Relaxed structures: HfZr2Ti5N4

In HfZr2Ti5N4, one Ti atom in 15 (site 4 of 4) was replaced by Nb or Sn. All runs used one cell of 36 atoms, in which the atoms and the lattice relaxed.

HfZr2Ti5N4 (Pmm2), relaxed in r2SCAN+SOC:
{"group": "Pmm2", "cell": {"a": 3.132, "b": 7.379, "c": 7.129}, "sites": [["Hf", "1d", 0.5, 0.5, 0.7116], ["N", "1a", 0, 0, 0.9965], ["N", "1b", 0, 0.5, 0.4913], ["N", "1c", 0.5, 0, 0.4966], ["N", "1d", 0.5, 0.5, 0.012], ["Ti", "1c", 0.5, 0, 0.1929], ["Ti", "1c", 0.5, 0, 0.8034], ["Ti", "1d", 0.5, 0.5, 0.2947], ["Ti", "2g", 0, 0.2963, 0.0079], ["Zr", "2g", 0, 0.2052, 0.4926]]}

Nb substituting for Ti (site 4 of 4) in HfZr2Ti5N4 (Pmm2), 1 in 15, relaxed in r2SCAN:
36
Lattice="0 0 -7.1465 0 -7.3809 0 -9.4067 0 0" pbc="T T T"
Ti -6.271 -5.192 -7.087
Ti -3.136 -5.192 -7.094
Ti 0 -5.192 -7.087
N -7.839 -3.69 -7.057
N -4.702 -3.69 -7.058
N -1.569 -3.69 -7.058
Ti -6.271 -2.189 -7.087
Ti -3.136 -2.189 -7.094
Ti 0 -2.189 -7.087
N -6.244 0 -7.134
N -0.027 0 -7.134
Ti -7.839 0 -5.762
Ti -4.691 0 -5.771
Ti -1.58 0 -5.771
Ti -7.839 -3.69 -5.038
Ti -4.705 -3.69 -5.041
Ti -1.567 -3.69 -5.041
Zr -6.264 -5.864 -3.628
Zr -3.136 -5.866 -3.622
Zr -0.007 -5.864 -3.628
N -6.271 -3.69 -3.633
N -3.136 -3.69 -3.637
N 0 -3.69 -3.633
Zr -6.264 -1.517 -3.628
Zr -3.136 -1.515 -3.622
Zr -0.007 -1.517 -3.628
N -7.839 0 -3.647
N -4.699 0 -3.607
N -1.572 0 -3.607
Hf -7.839 -3.69 -2.059
Hf -4.701 -3.69 -2.06
Hf -1.57 -3.69 -2.06
Nb -7.839 0 -1.427
Ti -4.699 0 -1.41
Ti -1.572 0 -1.41
N -3.136 0 -0.026

Nb substituting for Ti (site 4 of 4) in HfZr2Ti5N4 (Pmm2), 1 in 15, relaxed in PBEsol:
36
Lattice="0 0 -7.0979 0 -7.3296 0 -9.3379 0 0" pbc="T T T"
N -6.201 0 -7.087
N -0.025 0 -7.087
Ti -6.225 -5.154 -7.035
Ti -3.113 -5.155 -7.043
Ti -0.001 -5.154 -7.035
N -7.782 -3.665 -7.011
N -4.667 -3.665 -7.012
N -1.558 -3.665 -7.012
Ti -6.225 -2.176 -7.035
Ti -3.113 -2.175 -7.043
Ti -0.001 -2.176 -7.035
Ti -7.782 0 -5.72
Ti -4.657 0 -5.728
Ti -1.568 0 -5.728
Ti -7.782 -3.665 -5.004
Ti -4.67 -3.665 -5.006
Ti -1.556 -3.665 -5.006
Zr -6.218 -5.824 -3.605
Zr -3.113 -5.826 -3.597
Zr -0.007 -5.824 -3.605
N -6.225 -3.665 -3.613
N -3.113 -3.665 -3.616
N -0.001 -3.665 -3.613
Zr -6.218 -1.506 -3.605
Zr -3.113 -1.504 -3.597
Zr -0.007 -1.506 -3.605
N -7.782 0 -3.616
N -4.665 0 -3.578
N -1.56 0 -3.578
Hf -4.666 -3.665 -2.05
Hf -1.559 -3.665 -2.05
Hf -7.782 -3.665 -2.05
Nb -7.782 0 -1.417
Ti -4.665 0 -1.401
Ti -1.561 0 -1.401
N -3.113 0 -0.024

Nb substituting for Ti (site 4 of 4) in HfZr2Ti5N4 (Pmm2), 1 in 15, relaxed in r2SCAN+SOC:
36
Lattice="0 0 -7.1449 0 -7.3806 0 -9.4049 0 0" pbc="T T T"
Ti -6.27 -5.191 -7.086
Ti -3.135 -5.192 -7.093
Ti 0 -5.191 -7.086
N -7.837 -3.69 -7.056
N -4.701 -3.69 -7.058
N -1.569 -3.69 -7.058
Ti -6.27 -2.189 -7.086
Ti -3.135 -2.189 -7.093
Ti 0 -2.189 -7.086
N -6.243 0 -7.132
N -0.027 0 -7.132
Ti -7.837 0 -5.761
Ti -4.69 0 -5.769
Ti -1.579 0 -5.769
Ti -7.837 -3.69 -5.037
Ti -4.704 -3.69 -5.039
Ti -1.566 -3.69 -5.039
Zr -6.263 -5.864 -3.626
Zr -3.135 -5.866 -3.62
Zr -0.007 -5.864 -3.626
N -6.27 -3.69 -3.631
N -3.135 -3.69 -3.636
N 0 -3.69 -3.631
Zr -6.263 -1.517 -3.626
Zr -3.135 -1.515 -3.62
Zr -0.007 -1.517 -3.626
N -7.837 0 -3.646
N -4.699 0 -3.606
N -1.571 0 -3.606
Hf -7.837 -3.69 -2.059
Hf -4.7 -3.69 -2.06
Hf -1.57 -3.69 -2.06
Nb -7.837 0 -1.427
Ti -4.698 0 -1.41
Ti -1.572 0 -1.41
N -3.135 0 -0.025

Sn substituting for Ti (site 4 of 4) in HfZr2Ti5N4 (Pmm2), 1 in 15, relaxed in r2SCAN:
36
Lattice="0 0 -7.2292 0 -7.3454 0 -9.453 0 0" pbc="T T T"
Ti -6.294 -5.164 -7.165
Ti -0.008 -5.164 -7.165
Ti -3.151 -5.146 -7.173
N -7.878 -3.673 -7.191
Ti -6.294 -2.181 -7.165
Ti -3.151 -2.199 -7.173
Ti -0.008 -2.181 -7.165
N -3.151 0 -7.213
N -4.725 -3.673 -7.14
N -1.577 -3.673 -7.14
N -6.106 0 -7.069
N -0.196 0 -7.069
Ti -7.878 0 -5.977
Ti -4.625 0 -5.776
Ti -1.677 0 -5.776
Ti -7.878 -3.673 -5.137
Ti -4.729 -3.673 -5.096
Ti -1.574 -3.673 -5.096
N -7.878 0 -4.02
Zr -6.301 -5.835 -3.678
Zr -0.001 -5.835 -3.678
N -6.3 -3.673 -3.696
N -3.151 -3.673 -3.679
N -0.002 -3.673 -3.696
Zr -6.301 -1.51 -3.678
Zr -0.001 -1.51 -3.678
Zr -3.151 -5.835 -3.608
Zr -3.151 -1.51 -3.608
N -4.728 0 -3.595
N -1.574 0 -3.595
Hf -7.878 -3.673 -2.124
Hf -4.734 -3.673 -2.078
Hf -1.568 -3.673 -2.078
Sn -7.878 0 -1.546
Ti -4.713 0 -1.392
Ti -1.589 0 -1.392

Sn substituting for Ti (site 4 of 4) in HfZr2Ti5N4 (Pmm2), 1 in 15, relaxed in PBEsol:
36
Lattice="0 0 -7.1855 0 -7.291 0 -9.378 0 0" pbc="T T T"
N -3.126 0 -7.173
Ti -6.238 -5.123 -7.115
Ti -3.126 -5.112 -7.125
Ti -0.014 -5.123 -7.115
N -7.815 -3.646 -7.142
N -4.686 -3.646 -7.096
N -1.566 -3.646 -7.096
Ti -6.238 -2.168 -7.115
Ti -3.126 -2.179 -7.125
Ti -0.014 -2.168 -7.115
N -6.074 0 -7.042
N -0.178 0 -7.042
Ti -7.815 0 -5.929
Ti -4.596 0 -5.735
Ti -1.656 0 -5.735
Ti -7.815 -3.646 -5.105
Ti -4.688 -3.646 -5.065
Ti -1.564 -3.646 -5.065
N -7.815 0 -3.975
Zr -6.251 -5.795 -3.67
Zr -0.001 -5.795 -3.67
N -6.25 -3.646 -3.674
N -3.126 -3.646 -3.658
N -0.002 -3.646 -3.674
Zr -6.251 -1.496 -3.67
Zr -0.001 -1.496 -3.67
Zr -3.126 -5.793 -3.588
Zr -3.126 -1.498 -3.588
N -4.687 0 -3.565
N -1.565 0 -3.565
Hf -7.815 -3.646 -2.109
Hf -4.695 -3.646 -2.068
Hf -1.557 -3.646 -2.068
Sn -7.815 0 -1.541
Ti -4.68 0 -1.382
Ti -1.572 0 -1.382

Sn substituting for Ti (site 4 of 4) in HfZr2Ti5N4 (Pmm2), 1 in 15, relaxed in r2SCAN+SOC:
36
Lattice="0 0 -7.2284 0 -7.346 0 -9.4522 0 0" pbc="T T T"
Ti -6.293 -5.165 -7.164
Ti -0.008 -5.165 -7.164
Ti -3.151 -5.146 -7.176
N -7.877 -3.673 -7.192
Ti -6.293 -2.181 -7.164
Ti -3.151 -2.2 -7.176
Ti -0.008 -2.181 -7.164
N -3.151 0 -7.212
N -4.725 -3.673 -7.14
N -1.577 -3.673 -7.14
N -6.104 0 -7.067
N -0.198 0 -7.067
Ti -7.877 0 -5.977
Ti -4.623 0 -5.776
Ti -1.678 0 -5.776
Ti -7.877 -3.673 -5.137
Ti -4.729 -3.673 -5.096
Ti -1.573 -3.673 -5.096
N -7.877 0 -4.021
Zr -6.3 -5.836 -3.675
Zr -0.001 -5.836 -3.675
N -6.3 -3.673 -3.694
N -3.151 -3.673 -3.678
N -0.002 -3.673 -3.694
Zr -6.3 -1.51 -3.675
Zr -0.001 -1.51 -3.675
Zr -3.151 -5.835 -3.605
Zr -3.151 -1.511 -3.605
N -4.727 0 -3.595
N -1.574 0 -3.595
Hf -7.877 -3.673 -2.125
Hf -4.734 -3.673 -2.078
Hf -1.568 -3.673 -2.078
Sn -7.877 0 -1.546
Ti -4.712 0 -1.392
Ti -1.589 0 -1.392
